Relaxed structures: CdZn2Te3

Films of CdZn2Te3 with (010) faces were cut to different thicknesses. Each has the bulk's composition, and bare surfaces. Indices refer to the conventional cell of the ordered crystal (Imm2). On the cubic axes of the simpler crystal in which Zn and Cd aren't told apart, (010) is of the type {110}. The in-plane lattice was held at the bulk's, and all atoms relaxed.

CdZn2Te3 (Imm2), relaxed in HSE06:
{"group": "Imm2", "cell": {"a": 4.432, "b": 13.321, "c": 6.298}, "sites": [["Cd", "2b", 0, 0.5, 0.4979], ["Te", "2a", 0, 0, 0.2746], ["Te", "4d", 0, 0.326, 0.2386], ["Zn", "4d", 0, 0.169, 0.5002]]}

CdZn2Te3 (Imm2), relaxed in PBEsol:
{"group": "Imm2", "cell": {"a": 4.376, "b": 13.155, "c": 6.221}, "sites": [["Cd", "2b", 0, 0.5, 0.5027], ["Te", "2a", 0, 0, 0.7243], ["Te", "4d", 0, 0.3256, 0.762], ["Zn", "4d", 0, 0.169, 0.4996]]}

CdZn2Te3 (Imm2), relaxed in r2SCAN:
{"group": "Imm2", "cell": {"a": 4.411, "b": 13.272, "c": 6.279}, "sites": [["Cd", "2b", 0, 0.5, 0.5026], ["Te", "2a", 0, 0, 0.7235], ["Te", "4d", 0, 0.3254, 0.7622], ["Zn", "4d", 0, 0.1691, 0.4998]]}

CdZn2Te3 (Imm2), relaxed in r2SCAN+D4:
{"group": "Imm2", "cell": {"a": 4.392, "b": 13.216, "c": 6.254}, "sites": [["Cd", "2b", 0, 0.5, 0.503], ["Te", "2a", 0, 0, 0.7234], ["Te", "4d", 0, 0.3253, 0.7622], ["Zn", "4d", 0, 0.1691, 0.4997]]}

The (010) surface of CdZn2Te3 (Imm2), 6.6 Å film, relaxed in HSE06:
6
Lattice="4.4283 0.0008 0 -0.0011 6.3045 0 0 0 17.587" pbc="T T F"
Te -0.001 4.832 6.324
Zn 2.213 6.033 7.006
Te 2.214 1.639 8.794
Cd -0.001 3.427 8.794
Zn 2.213 6.033 10.581
Te -0.001 4.832 11.263

The (010) surface of CdZn2Te3 (Imm2), 6.6 Å film, relaxed in PBEsol:
6
Lattice="4.3755 0.0008 0 -0.0012 6.2208 0 0 0 17.587" pbc="T T F"
Te -0.001 4.762 6.333
Zn 2.187 5.938 7.053
Te 2.187 1.631 8.794
Cd -0.001 3.407 8.794
Zn 2.187 5.938 10.534
Te -0.001 4.762 11.254

The (010) surface of CdZn2Te3 (Imm2), 6.6 Å film, relaxed in r2SCAN:
6
Lattice="4.4129 0.0008 0 -0.0011 6.2764 0 0 0 17.587" pbc="T T F"
Te -0.001 4.817 6.318
Zn 2.205 5.993 7.029
Te 2.206 1.628 8.794
Cd -0.001 3.427 8.794
Zn 2.205 5.993 10.558
Te -0.001 4.817 11.269

The (010) surface of CdZn2Te3 (Imm2), 6.6 Å film, relaxed in r2SCAN+D4:
6
Lattice="4.3921 0.0008 0 -0.0011 6.2535 0 0 0 17.587" pbc="T T F"
Te -0.001 4.794 6.314
Zn 2.195 5.973 7.029
Te 2.196 1.622 8.794
Cd -0.001 3.423 8.794
Zn 2.195 5.973 10.559
Te -0.001 4.794 11.273

The (010) surface of CdZn2Te3 (Imm2), 13.2 Å film, relaxed in HSE06:
12
Lattice="4.4283 0.0008 0 -0.0011 6.3045 0 0 0 24.1641" pbc="T T F"
Te -0.001 4.793 6.245
Zn 2.213 5.94 7.029
Cd -0.001 3.28 8.617
Te 2.214 1.531 8.813
Te -0.001 4.868 11.013
Zn 2.214 0.079 11.064
Zn -0.001 3.231 13.1
Te 2.214 1.716 13.151
Te -0.001 4.683 15.351
Cd 2.214 0.128 15.547
Zn 0 2.787 17.135
Te 2.214 1.641 17.919

The (010) surface of CdZn2Te3 (Imm2), 13.2 Å film, relaxed in PBEsol:
12
Lattice="4.3755 0.0008 0 -0.0012 6.2208 0 0 0 24.1641" pbc="T T F"
Te -0.001 4.722 6.292
Zn 2.187 5.841 7.109
Cd -0.001 3.25 8.659
Te 2.187 1.513 8.858
Te -0.001 4.812 11.028
Zn 2.188 0.082 11.078
Te 2.187 1.702 13.136
Zn -0.001 3.192 13.086
Te -0.001 4.623 15.306
Cd 2.188 0.14 15.505
Zn -0.001 2.73 17.055
Te 2.187 1.612 17.872

The (010) surface of CdZn2Te3 (Imm2), 13.2 Å film, relaxed in r2SCAN:
12
Lattice="4.4129 0.0008 0 -0.0011 6.2764 0 0 0 24.1641" pbc="T T F"
Te -0.001 4.776 6.25
Zn 2.205 5.897 7.056
Cd -0.001 3.275 8.63
Te 2.206 1.516 8.822
Te -0.001 4.854 11.026
Zn 2.206 0.081 11.066
Te 2.206 1.716 13.138
Zn -0.001 3.219 13.098
Te -0.001 4.654 15.342
Cd 2.206 0.137 15.534
Zn 0 2.759 17.108
Te 2.206 1.638 17.914

The (010) surface of CdZn2Te3 (Imm2), 13.2 Å film, relaxed in r2SCAN+D4:
12
Lattice="4.3921 0.0008 0 -0.0011 6.2535 0 0 0 24.1641" pbc="T T F"
Te -0.001 4.755 6.258
Zn 2.195 5.877 7.072
Cd -0.001 3.268 8.639
Te 2.196 1.511 8.837
Te -0.001 4.835 11.029
Zn 2.196 0.08 11.072
Te 2.196 1.709 13.135
Zn -0.001 3.206 13.092
Te -0.001 4.637 15.327
Cd 2.196 0.141 15.525
Zn 0 2.75 17.092
Te 2.196 1.628 17.906

The (010) surface of CdZn2Te3 (Imm2), 19.7 Å film, relaxed in HSE06:
18
Lattice="4.4283 0.0008 0 -0.0011 6.3045 0 0 0 30.7411" pbc="T T F"
Te -0.001 4.756 6.211
Zn 2.213 5.91 6.978
Cd -0.001 3.259 8.596
Te 2.214 1.506 8.756
Zn 2.214 0.052 10.997
Te -0.001 4.841 10.996
Te 2.214 1.706 13.067
Zn -0.001 3.211 13.106
Cd 2.214 0.061 15.371
Te -0.001 4.624 15.371
Zn -0.001 3.211 17.636
Te 2.214 1.706 17.674
Zn 2.214 0.052 19.745
Te -0.001 4.841 19.745
Te 2.214 1.506 21.985
Cd -0.001 3.259 22.145
Zn 2.213 5.91 23.763
Te -0.001 4.756 24.53

The (010) surface of CdZn2Te3 (Imm2), 19.7 Å film, relaxed in PBEsol:
18
Lattice="4.3755 0.0008 0 -0.0012 6.2208 0 0 0 30.7411" pbc="T T F"
Te -0.001 4.68 6.3
Zn 2.187 5.809 7.098
Cd -0.001 3.229 8.682
Te 2.187 1.486 8.838
Zn 2.188 0.055 11.048
Te -0.001 4.785 11.054
Te 2.187 1.691 13.091
Zn -0.001 3.17 13.132
Cd 2.188 0.067 15.371
Te -0.001 4.558 15.371
Te 2.187 1.691 17.65
Zn -0.001 3.17 17.609
Zn 2.188 0.055 19.693
Te -0.001 4.785 19.687
Te 2.187 1.486 21.903
Cd -0.001 3.229 22.059
Zn 2.187 5.809 23.643
Te -0.001 4.68 24.441

The (010) surface of CdZn2Te3 (Imm2), 19.7 Å film, relaxed in r2SCAN:
18
Lattice="4.4129 0.0008 0 -0.0011 6.2764 0 0 0 30.7411" pbc="T T F"
Te -0.001 4.737 6.228
Zn 2.205 5.866 7.018
Cd -0.001 3.253 8.622
Te 2.206 1.49 8.776
Zn 2.206 0.055 11.01
Te -0.001 4.828 11.021
Te 2.206 1.705 13.067
Zn -0.001 3.198 13.112
Cd 2.206 0.066 15.371
Te -0.001 4.593 15.371
Zn -0.001 3.198 17.629
Te 2.206 1.705 17.674
Zn 2.206 0.055 19.731
Te -0.001 4.828 19.721
Te 2.206 1.49 21.965
Cd -0.001 3.253 22.12
Zn 2.205 5.866 23.724
Te -0.001 4.737 24.513

The (010) surface of CdZn2Te3 (Imm2), 19.7 Å film, relaxed in r2SCAN+D4:
18
Lattice="4.3921 0.0008 0 -0.0011 6.2535 0 0 0 30.7411" pbc="T T F"
Te -0.001 4.714 6.251
Zn 2.195 5.845 7.046
Cd -0.001 3.247 8.647
Te 2.196 1.485 8.803
Zn 2.196 0.054 11.028
Te -0.001 4.81 11.039
Te 2.196 1.699 13.076
Zn -0.001 3.185 13.122
Cd 2.196 0.067 15.371
Te -0.001 4.575 15.371
Zn -0.001 3.185 17.62
Te 2.196 1.699 17.665
Zn 2.196 0.054 19.713
Te -0.001 4.81 19.702
Te 2.196 1.485 21.938
Cd -0.001 3.247 22.094
Zn 2.195 5.845 23.695
Te -0.001 4.714 24.491
